Relaxed structures: InGaP2

In InGaP2, every In atom was replaced by Al or Sb. Each began in the structure of InGaP2, and the atoms and the lattice relaxed within its symmetry.

SbGaP2 (P-4m2), unstable to distortion according to a learned potential, relaxed in PBE (VASP):
{"group": "P-4m2", "cell": {"a": 3.982, "c": 6.423}, "sites": [["Ga", "1a", 0, 0, 0], ["P", "2g", 0, 0.5, 0.2098], ["Sb", "1c", 0.5, 0.5, 0.5]]}
